Relaxed structures: TiZr2N3

One point defect at a time was put into TiZr2N3: N vacancy (next to 6 Zr); B interstitial. The perfect cell has 24 atoms. Its lattice was held, and the atoms relaxed.

A neutral B interstitial in TiZr2N3 (P-3m1), 24-atom cell, relaxed in PBE (GPAW):
25
Lattice="3.1746 -5.4985 0 3.1746 5.4985 0 0 0 7.7321" pbc="T T T"
N 0.03 0.017 0.003
N 3.193 0.041 0.006
N 1.632 2.745 0.006
Zr 4.726 -0.937 1.182
Zr 3.183 -3.652 1.36
Zr 1.604 -0.916 1.36
Zr 3.23 1.865 1.366
N 1.676 0.967 2.612
N 3.179 -1.831 2.68
N 4.905 0.695 2.805
N 3.054 3.9 2.805
B 5.143 -0.696 3.445
Ti 1.636 -2.721 3.888
Ti 3.073 0.068 3.888
Ti 1.596 2.628 3.888
Ti 0.449 0.259 4.012
N 4.864 -0.857 4.908
N 3.239 -3.604 5.124
N 1.673 -0.892 5.124
N 3.221 1.86 5.064
Zr 3.199 -1.819 6.396
Zr 4.804 0.97 6.398
Zr 3.242 3.676 6.398
Zr 1.657 0.956 6.473
N 1.635 -2.722 7.726
